Crystal record: Nb3V2CN4 (R-3m)

Nb3V2CN4 was built from Ti3V2CN4 (R-3m; itself made from TiN by substitution) by replacing Ti by Nb.

VASP relaxed the cell in LDA, with PBE PAW potentials (C, N, V_sv, Nb_sv), a 520 eV cutoff, Gaussian smearing of 0.1 eV. A copy was also relaxed with the machine-learned potential PET-OMat-S.

Computing times, on virtual CPUs of a shared server
Method | k-points | One run
LDA (VASP) | 11×11×11 | 2.8 min on 4 CPUs
PET-OMat-S | n/a | under 1 s on 1 CPU
One run is the wall time to compute the 10-atom cell from scratch, at fixed geometry with those k-points, plus any analysis of its bands, orbitals and charges, which differs between methods.

A machine-learned potential finds that this structure, once disturbed, distorts and gains at least 31 meV per atom. The formation energy's elemental references include diamond-cubic C. The density of states is a broadened average over interpolated bands, and can be 20% or more from the value at the Fermi level itself.

Formation energy (eV/atom): LDA gives −1.216, PET-OMat-S gives −0.829
Volume per atom (Å³): LDA gives 9.62, PET-OMat-S gives 10.22
Bulk modulus (GPa): PET-OMat-S gives 275
Density of states at E_F (states/eV per atom): LDA gives 0.56

It has no band gap in LDA, and the states at the Fermi level are mainly V d and Nb d.

At 0 K, PET-OMat-S finds it unstable, with imaginary vibration in a supercell of 40 atoms (down to 262i cm⁻¹).

The crystal is trigonal (R-3m). Its primitive cell in JSON:
{"lattice_angstrom": [[2.9903, 0.0, 0.0], [1.4952, 0.0, -2.5897], [-1.4952, 12.4225, 0.8632]], "species": ["C", "N", "N", "N", "N", "Nb", "Nb", "Nb", "V", "V"], "fractional": [[0.5, 0.5, 0.5], [0.1048, 0.1048, 0.3145], [0.7014, 0.7014, 0.1042], [0.2986, 0.2986, 0.8958], [0.8952, 0.8952, 0.6855], [0.403, 0.403, 0.209], [0.0, 0.0, 0.0], [0.597, 0.597, 0.791], [0.8039, 0.8039, 0.4117], [0.1961, 0.1961, 0.5883]]}